Computed properties of TiMnCoGa (F-43m)

The starting structure is a calculated one from the Open Quantum Materials Database.

VASP relaxed the cell in PBEsol, with PBE PAW potentials (Ti_sv, Mn_pv, Co, Ga_d), a 500 eV cutoff, Gaussian smearing of 0.1 eV. That geometry also served for mTASK (VASP). A copy was also relaxed with the machine-learned potential MACE-MPA-0.

Computing times, on virtual CPUs of a shared Intel Xeon server
Method | k-points | One run
PBEsol (VASP) | 11×11×11 | not given
mTASK (VASP) | 11×11×11 | not given
r2SCAN (GPAW) | 11×11×11 | 2.6 min on 8 CPUs
MACE-MPA-0 | n/a | under 1 s on 1 CPU
PBEsol+DMFT (w2dynamics) | 16×16×16 | not given
One run is the wall time to compute the 4-atom cell from scratch, at fixed geometry with those k-points, plus any analysis of its bands, orbitals and charges, which differs between methods. DMFT's k-points and times are for primitive cells, which can have fewer atoms, and one run covers its bands and all the iterations of its loop.

The formation energy's elemental references include antiferromagnetic fcc Mn. The orbital moments come from the runs for the magnetic anisotropy, which add spin-orbit coupling to each method's collinear density on a finer k-mesh than the one listed (in the first method, 13×13×13), with the spins along a cube axis. The element is Mn. Such a moment is a mean over its atoms, is positive along an atom's spin, and counts only what lies near the atom, in a way that differs between programs. In tests, PBEsol's were about right for Ni, but 25 to 40% below the measured ones for Fe and Co. mTASK is a more strongly nonlocal form of the meta-GGA TASK, made for the gaps of low-dimensional materials. Bulk TiMnCoGa was computed with parallel spins. At its relaxed geometry under PBEsol, the lower of two antiparallel starts ends about 40 meV per magnetic atom higher, and no other order was tried.

The crystal is cubic (F-43m). Its primitive cell in extended XYZ format, in Å:
4
Lattice="-2.0435 -2.0435 2.8899 0 -4.0869 0 2.0435 -2.0435 2.8899" pbc="T T T"
Ti 0 0 0
Mn 0 -6.13 4.335
Co 0 -2.043 1.445
Ga 0 -4.087 2.89

Property | PBEsol | MACE-MPA-0 | mTASK
Formation energy (eV/atom) | −0.397 | −0.379 | n/a
Spin moment per atom (μB) | 0.23 | n/a | 1.22
Volume per atom (Å³) | 12.07 | 12.74 | n/a
Orbital moment of the most magnetic element (μB) | 0.046 | n/a | n/a

It has no band gap in PBEsol, and the states at the Fermi level are mainly Mn d and Co d. Dynamical mean-field theory (PBEsol+DMFT in w2dynamics; U = 7.3 eV and J = 0.88 eV on Co d; U = 6 eV and J = 0.76 eV on Mn d; U = 3.7 eV and J = 0.57 eV on Ti d) describes the paramagnet at 600 K. Such results depend on U and J. The paramagnet is a metal whose quasiparticles are damped, so its mass enhancement is rough. It has a mass enhancement of 1.9 and unscreened d moments of up to 1.2 μB.

At 0 K, PBEsol finds no imaginary vibration at the zone centre.